Relaxed structures: LiCoF4

One point defect at a time was put into LiCoF4: Li vacancy; F vacancy (3-fold site); Co vacancy. The perfect cell has 36 atoms. Its lattice was held, and the atoms relaxed.

A neutral Li vacancy in LiCoF4 (P21/c), 36-atom cell, spin-polarized, not the ground state, relaxed in PBE:
{"group": "P-1", "cell": {"a": 7.312, "b": 7.393, "c": 7.707, "alpha": 85.92, "beta": 84.66, "gamma": 79.35}, "sites": [["Co", "1a", 0, 0, 0], ["Co", "1c", 0, 0.5, 0], ["Co", "2i", 0.3313, 0.8398, 0.3259], ["Co", "2i", 0.3357, 0.3385, 0.3324], ["F", "2i", 0.0519, 0.2313, 0.9175], ["F", "2i", 0.0811, 0.4057, 0.2182], ["F", "2i", 0.101, 0.8055, 0.4275], ["F", "2i", 0.1159, 0.9198, 0.7915], ["F", "2i", 0.2161, 0.4144, 0.5359], ["F", "2i", 0.2232, 0.9411, 0.1013], ["F", "2i", 0.229, 0.532, 0.9067], ["F", "2i", 0.2825, 0.1019, 0.4126], ["F", "2i", 0.3786, 0.5767, 0.2456], ["F", "2i", 0.4148, 0.7249, 0.5632], ["F", "2i", 0.4342, 0.1392, 0.745], ["F", "2i", 0.4467, 0.2647, 0.13], ["Li", "1e", 0.5, 0.5, 0], ["Li", "2i", 0.1694, 0.1591, 0.6676], ["Li", "2i", 0.1703, 0.6749, 0.6721]]}

A neutral F vacancy (3-fold site) in LiCoF4 (P21/c), 36-atom cell, spin-polarized, not the ground state, relaxed in PBE:
35
Lattice="5.5286 4.7856 0.0018 2.3363 -4.7856 -5.1277 -3.1923 4.7856 -5.1295" pbc="T T T"
F 3.451 3.396 -9.484
F 1.983 1.564 -8.319
Co 3.486 2.421 -7.654
Li 0.793 4.698 -7.712
Li 0.936 -0.093 -7.604
F -0.464 3.066 -7.054
F 4.978 3.355 -7.058
F 2.455 -0.94 -6.791
F 2.32 3.822 -6.849
F 6.271 0.931 -5.871
F 3.519 1.482 -5.887
F 0.881 0.755 -5.791
F 0.787 5.593 -5.765
F 3.449 6.309 -5.838
Li -0.282 2.165 -5.194
Li 5.106 2.441 -5.154
Li -0.431 7.119 -5.16
Co 2.396 -0.036 -5.116
Co 2.326 4.809 -5.092
F 3.862 -0.875 -4.454
F 3.861 3.988 -4.444
F 1.222 -1.54 -4.328
F -1.874 4.368 -4.271
F 1.207 3.307 -4.241
F 2.31 0.865 -3.447
F -0.339 1.63 -3.253
F 2.301 5.776 -3.323
F 5.377 1.352 -3.225
Co 1.19 2.369 -2.594
Li 3.865 4.91 -2.624
Co 6.593 2.505 -2.489
F 2.697 3.132 -1.946
F 5.447 3.908 -1.873
F 1.11 1.438 -0.964
Co 5.375 4.771 -0.122

A neutral Co vacancy in LiCoF4 (P21/c), 36-atom cell, spin-polarized, not the ground state, relaxed in PBE:
{"group": "P-1", "cell": {"a": 7.312, "b": 7.393, "c": 7.707, "alpha": 85.92, "beta": 84.66, "gamma": 79.35}, "sites": [["Co", "1b", 0, 0, 0.5], ["Co", "2i", 0.3307, 0.8246, 0.83], ["Co", "2i", 0.3404, 0.3272, 0.8325], ["F", "2i", 0.0501, 0.7842, 0.4054], ["F", "2i", 0.0829, 0.8856, 0.7105], ["F", "2i", 0.1152, 0.2949, 0.9219], ["F", "2i", 0.1496, 0.4367, 0.251], ["F", "2i", 0.2078, 0.9062, 0.0273], ["F", "2i", 0.2288, 0.0441, 0.4137], ["F", "2i", 0.2659, 0.4105, 0.625], ["F", "2i", 0.2855, 0.5931, 0.9103], ["F", "2i", 0.3883, 0.0544, 0.7492], ["F", "2i", 0.4253, 0.2265, 0.0458], ["F", "2i", 0.4299, 0.6513, 0.2549], ["F", "2i", 0.4507, 0.7449, 0.6276], ["Li", "1f", 0.5, 0, 0.5], ["Li", "1h", 0.5, 0.5, 0.5], ["Li", "2i", 0.1408, 0.6718, 0.188], ["Li", "2i", 0.1606, 0.2087, 0.1977]]}
